Relaxed structures: InP

Biaxial strain was applied to InP in the (0001) plane. Positive strain is tensile. The atoms and the rest of the lattice relaxed, so that the only stress is the imposed one.

InP (P63mc), -2% biaxial strain in the (0001) plane, relaxed in PBEsol (GPAW):
{"group": "P6_3mc", "cell": {"a": 4.06, "c": 6.879}, "sites": [["In", "2b", "1/3", "2/3", 0.0056], ["P", "2b", "1/3", "2/3", 0.3744]]}

InP (P63mc), -1% biaxial strain in the (0001) plane, relaxed in PBEsol (GPAW):
{"group": "P6_3mc", "cell": {"a": 4.101, "c": 6.838}, "sites": [["In", "2b", "1/3", "2/3", 0.0042], ["P", "2b", "1/3", "2/3", 0.3758]]}

InP (P63mc), +1% biaxial strain in the (0001) plane, relaxed in PBEsol (GPAW):
{"group": "P6_3mc", "cell": {"a": 4.184, "c": 6.762}, "sites": [["In", "2b", "1/3", "2/3", 0.0014], ["P", "2b", "1/3", "2/3", 0.3786]]}

InP (P63mc), +2% biaxial strain in the (0001) plane, relaxed in PBEsol (GPAW):
{"group": "P6_3mc", "cell": {"a": 4.225, "c": 6.725}, "sites": [["In", "2b", "1/3", "2/3", 0.0001], ["P", "2b", "1/3", "2/3", 0.3799]]}

InP (P63mc), +2% biaxial strain in the (0001) plane, other dimensions held, relaxed in PBEsol (GPAW):
{"group": "P6_3mc", "cell": {"a": 4.225, "c": 6.799}, "sites": [["In", "2b", "1/3", "2/3", 0.0011], ["P", "2b", "1/3", "2/3", 0.3789]]}
